Relaxed structures: WMoS2Se2

In WMoS2Se2, every Mo atom was replaced by V or Re. Each began in the structure of WMoS2Se2, and the atoms and the lattice relaxed within its symmetry.

WVS2Se2 (P3m1), held on the lattice of WMoS2Se2, spin-polarized, relaxed in PBE+D3(BJ) (GPAW):
{"group": "P3m1", "cell": {"a": 3.212, "c": 12.39}, "sites": [["S", "1a", 0, 0, 0.6226], ["S", "1c", "2/3", "1/3", 0.1265], ["Se", "1a", 0, 0, 0.8862], ["Se", "1c", "2/3", "1/3", 0.3759], ["V", "1a", 0, 0, 0.2418], ["W", "1c", "2/3", "1/3", 0.747]]}
